Cubic NiSbTe from first principles

The starting structure is a calculated one from the Alexandria database (agm002168567).

Method
r2SCAN: meta-GGA DFT (our DFT code), gave the structure
HSE06: hybrid DFT (our DFT code), at the r2SCAN geometry
PBEsol: plane-wave DFT (our DFT code), relaxed for itself
MACE-MPA-0: machine-learned potential, relaxed for itself

Computing times, on virtual CPUs of a shared AMD EPYC server
Method | k-points | One run
r2SCAN (our DFT code) | 5×5×5 | 61 s on 1 CPU
r2SCAN (VASP) | 5×5×5 | not given
PBEsol (our DFT code) | 5×5×5 | 28 s on 1 CPU
MS-PBEl (VASP) | 5×5×5 | not given
r2SCAN+rVV10 (our DFT code) | 5×5×5 | 27 s on 1 CPU
HSE06 (our DFT code) | 5×5×5 | 1.7 min on 8 CPUs
MACE-MPA-0 | n/a | under 1 s on 1 CPU
PBEsol+DMFT (w2dynamics) | 6×6×6 | not given
One run is the wall time to compute the 12-atom cell from scratch, at fixed geometry with those k-points, plus any analysis of its bands, orbitals and charges, which differs between methods. DMFT's k-points and times are for primitive cells, which can have fewer atoms, and one run covers its bands and all the iterations of its loop.

The properties listed below are for a state with no moment on Ni. HSE06 tends to make a metal's bands too wide and its moments too large, so a GGA is often nearer to measurement. The density of states is a broadened average over interpolated bands, and can be 20% or more from the value at the Fermi level itself.

Structure
{"space_group": "P213 (No. 198)", "abc_angstrom": [6.343, 6.343, 6.343], "angles": [90, 90, 90], "sites": [["Ni", "4a", 0.0011, 0.0011, 0.0011], ["Sb", "4a", 0.1317, 0.8683, 0.3683], ["Te", "4a", 0.3696, 0.3696, 0.3696]]}

Stability
At 0 K, PBEsol finds no imaginary vibration at the zone centre.

Properties
Property | r2SCAN | HSE06 | PBEsol | MACE-MPA-0
Formation energy (eV/atom) | −0.196 | n/a | −0.256 | −0.217
Volume per atom (Å³) | 21.26 | n/a | 20.49 | 21.33
Bulk modulus (GPa) | n/a | n/a | 96 | 75
Density of states within 0.4 eV of E_F (states/eV per atom) | 0.48 | 0.40 | 0.49 | n/a
Shear modulus (GPa) | n/a | n/a | 52 | 42
Debye temperature from elasticity (K) | n/a | n/a | 303 | 274
Highest phonon at Γ (cm⁻¹) | n/a | n/a | 210 | 199

It has no band gap in r2SCAN. It has none in HSE06 either. Dynamical mean-field theory (PBEsol+DMFT in w2dynamics; U = 8.5 eV and J = 0.93 eV on Ni d; a static U of 2 eV on Sb p and 2 eV on Te p) describes the paramagnet at 600 K. Such results depend on U and J, and some true Mott insulators stay metals. The paramagnet is a Fermi liquid. It has a mass enhancement of 1.2 and no large unscreened d moment.